Relaxed structures: SrLa2SnO6

In SrLa2SnO6, every Sn atom was replaced by Ti, Zr, Hf or Pb. Each began in the structure of SrLa2SnO6, and the atoms and the lattice relaxed within its symmetry.

SrLa2SnO6 (R-3), relaxed in r2SCAN+rVV10 (our DFT code):
{"group": "R-3", "cell": {"a": 6.103, "c": 14.337}, "sites": [["La", "6c", 0, 0, 0.2704], ["O", "18f", 0.0237, 0.2836, 0.5861], ["Sn", "3b", 0, 0, 0.5], ["Sr", "3a", 0, 0, 0]]}

SrLa2TiO6 (R-3), relaxed in r2SCAN (our DFT code):
{"group": "R-3", "cell": {"a": 6.033, "c": 13.965}, "sites": [["La", "6c", 0, 0, 0.2685], ["O", "18f", 0.0258, 0.2764, 0.584], ["Sr", "3a", 0, 0, 0], ["Ti", "3b", 0, 0, 0.5]]}

SrLa2TiO6 (R-3), relaxed in WC (SIESTA):
{"group": "R-3", "cell": {"a": 6.017, "c": 13.865}, "sites": [["La", "6c", 0, 0, 0.2686], ["O", "18f", 0.0268, 0.2766, 0.5846], ["Sr", "3a", 0, 0, 0], ["Ti", "3b", 0, 0, 0.5]]}

SrLa2ZrO6 (R-3), relaxed in r2SCAN+rVV10 (our DFT code):
{"group": "R-3", "cell": {"a": 6.126, "c": 14.596}, "sites": [["La", "6c", 0, 0, 0.2728], ["O", "18f", 0.0194, 0.2823, 0.5875], ["Sr", "3a", 0, 0, 0], ["Zr", "3b", 0, 0, 0.5]]}

SrLa2ZrO6 (R-3), relaxed in WC (SIESTA):
{"group": "R-3", "cell": {"a": 6.126, "c": 14.639}, "sites": [["La", "6c", 0, 0, 0.2754], ["O", "18f", 0.0192, 0.2803, 0.5885], ["Sr", "3a", 0, 0, 0], ["Zr", "3b", 0, 0, 0.5]]}

SrLa2HfO6 (R-3), relaxed in r2SCAN+rVV10 (our DFT code):
{"group": "R-3", "cell": {"a": 6.111, "c": 14.499}, "sites": [["Hf", "3b", 0, 0, 0.5], ["La", "6c", 0, 0, 0.2715], ["O", "18f", 0.0205, 0.2822, 0.5868], ["Sr", "3a", 0, 0, 0]]}

SrLa2HfO6 (R-3), relaxed in WC (SIESTA):
{"group": "R-3", "cell": {"a": 6.11, "c": 14.522}, "sites": [["Hf", "3b", 0, 0, 0.5], ["La", "6c", 0, 0, 0.274], ["O", "18f", 0.0202, 0.2799, 0.5877], ["Sr", "3a", 0, 0, 0]]}

SrLa2PbO6 (R-3), relaxed in r2SCAN (our DFT code):
{"group": "R-3", "cell": {"a": 6.21, "c": 14.96}, "sites": [["La", "6c", 0, 0, 0.2781], ["O", "18f", 0.0174, 0.2857, 0.59], ["Pb", "3b", 0, 0, 0.5], ["Sr", "3a", 0, 0, 0]]}

SrLa2PbO6 (R-3), relaxed in r2SCAN+rVV10 (our DFT code):
{"group": "R-3", "cell": {"a": 6.19, "c": 14.814}, "sites": [["La", "6c", 0, 0, 0.2761], ["O", "18f", 0.019, 0.2874, 0.5897], ["Pb", "3b", 0, 0, 0.5], ["Sr", "3a", 0, 0, 0]]}

SrLa2PbO6 (R-3), relaxed in WC (SIESTA):
{"group": "R-3", "cell": {"a": 6.216, "c": 15.114}, "sites": [["La", "6c", 0, 0, 0.2811], ["O", "18f", 0.0177, 0.2862, 0.5924], ["Pb", "3b", 0, 0, 0.5], ["Sr", "3a", 0, 0, 0]]}

SrLa2PbO6 (R-3), held on the lattice of SrLa2SnO6, relaxed in r2SCAN (our DFT code):
{"group": "R-3", "cell": {"a": 6.122, "c": 14.45}, "sites": [["La", "6c", 0, 0, 0.2713], ["O", "18f", 0.0223, 0.2919, 0.5888], ["Pb", "3b", 0, 0, 0.5], ["Sr", "3a", 0, 0, 0]]}

SrLa2PbO6 (R-3), held on the lattice of SrLa2SnO6, relaxed in PBEsol (our DFT code):
{"group": "R-3", "cell": {"a": 6.101, "c": 14.412}, "sites": [["La", "6c", 0, 0, 0.2737], ["O", "18f", 0.0211, 0.2912, 0.5902], ["Pb", "3b", 0, 0, 0.5], ["Sr", "3a", 0, 0, 0]]}

SrLa2PbO6 (R-3), held on the lattice of SrLa2SnO6, relaxed in r2SCAN+rVV10 (our DFT code):
{"group": "R-3", "cell": {"a": 6.103, "c": 14.337}, "sites": [["La", "6c", 0, 0, 0.2695], ["O", "18f", 0.0237, 0.2935, 0.5886], ["Pb", "3b", 0, 0, 0.5], ["Sr", "3a", 0, 0, 0]]}

SrLa2PbO6 (R-3), held on the lattice of SrLa2SnO6, relaxed in WC (SIESTA):
{"group": "R-3", "cell": {"a": 6.133, "c": 14.492}, "sites": [["La", "6c", 0, 0, 0.2735], ["O", "18f", 0.0225, 0.2925, 0.5912], ["Pb", "3b", 0, 0, 0.5], ["Sr", "3a", 0, 0, 0]]}
